Relaxed structures: BaAgAlF6

In BaAgAlF6 at 1.5 GPa, every Ag atom was replaced by Na, Cu or Au. Each began in the structure of BaAgAlF6, and the atoms and the lattice relaxed at 1.5 GPa within its symmetry.

BaAgAlF6 (P312), at 1.5 GPa, relaxed in HSE06 (VASP):
{"group": "P312", "cell": {"a": 5.725, "c": 5.085}, "sites": [["Ag", "1c", "1/3", "2/3", 0], ["Al", "1a", 0, 0, 0], ["Ba", "1f", "2/3", "1/3", 0.5], ["F", "6l", 0.2624, 0.0059, 0.7946]]}

BaAgAlF6 (P312), at 1.5 GPa, relaxed in PBEsol (VASP):
{"group": "P312", "cell": {"a": 5.677, "c": 5.031}, "sites": [["Ag", "1c", "1/3", "2/3", 0], ["Al", "1a", 0, 0, 0], ["Ba", "1f", "2/3", "1/3", 0.5], ["F", "6l", 0.2639, 0.0039, 0.7915]]}

BaNaAlF6 (P312), at 1.5 GPa, relaxed in HSE06 (VASP):
{"group": "P312", "cell": {"a": 5.476, "c": 5.244}, "sites": [["Al", "1a", 0, 0, 0], ["Ba", "1f", "2/3", "1/3", 0.5], ["F", "6l", 0.0098, 0.2759, 0.801], ["Na", "1c", "1/3", "2/3", 0]]}

BaNaAlF6 (P312), at 1.5 GPa, relaxed in PBEsol (VASP):
{"group": "P312", "cell": {"a": 5.461, "c": 5.187}, "sites": [["Al", "1a", 0, 0, 0], ["Ba", "1f", "2/3", "1/3", 0.5], ["F", "6l", 0.0096, 0.2773, 0.7983], ["Na", "1c", "1/3", "2/3", 0]]}

BaNaAlF6 (P312), at 1.5 GPa, relaxed in r2SCAN (VASP):
{"group": "P312", "cell": {"a": 5.436, "c": 5.238}, "sites": [["Al", "1a", 0, 0, 0], ["Ba", "1f", "2/3", "1/3", 0.5], ["F", "6l", 0.013, 0.2786, 0.8008], ["Na", "1c", "1/3", "2/3", 0]]}

BaCuAlF6 (P312), at 1.5 GPa, relaxed in HSE06 (VASP):
{"group": "P312", "cell": {"a": 5.467, "c": 5.238}, "sites": [["Al", "1a", 0, 0, 0], ["Ba", "1f", "2/3", "1/3", 0.5], ["Cu", "1c", "1/3", "2/3", 0], ["F", "6l", 0.0107, 0.2763, 0.8011]]}

BaCuAlF6 (P312), at 1.5 GPa, relaxed in PBEsol (VASP):
{"group": "P312", "cell": {"a": 5.411, "c": 5.21}, "sites": [["Al", "1a", 0, 0, 0], ["Ba", "1f", "2/3", "1/3", 0.5], ["Cu", "1c", "1/3", "2/3", 0], ["F", "6l", 0.0132, 0.2807, 0.7992]]}

BaCuAlF6 (P312), at 1.5 GPa, relaxed in r2SCAN (VASP):
{"group": "P312", "cell": {"a": 5.428, "c": 5.226}, "sites": [["Al", "1a", 0, 0, 0], ["Ba", "1f", "2/3", "1/3", 0.5], ["Cu", "1c", "1/3", "2/3", 0], ["F", "6l", 0.0139, 0.2789, 0.8008]]}

BaAuAlF6 (P312), at 1.5 GPa, relaxed in HSE06 (VASP):
{"group": "P312", "cell": {"a": 5.793, "c": 5.029}, "sites": [["Al", "1a", 0, 0, 0], ["Au", "1c", "1/3", "2/3", 0], ["Ba", "1f", "2/3", "1/3", 0.5], ["F", "6l", 0.2611, 0.0093, 0.7928]]}

BaAuAlF6 (P312), at 1.5 GPa, relaxed in PBEsol (VASP):
{"group": "P312", "cell": {"a": 5.749, "c": 4.972}, "sites": [["Al", "1a", 0, 0, 0], ["Au", "1c", "1/3", "2/3", 0], ["Ba", "1f", "2/3", "1/3", 0.5], ["F", "6l", 0.2624, 0.0079, 0.7894]]}

BaAuAlF6 (P312), at 1.5 GPa, relaxed in r2SCAN (VASP):
{"group": "P312", "cell": {"a": 5.793, "c": 4.936}, "sites": [["Al", "1a", 0, 0, 0], ["Au", "1c", "1/3", "2/3", 0], ["Ba", "1f", "2/3", "1/3", 0.5], ["F", "6l", 0.259, 0.0065, 0.7898]]}
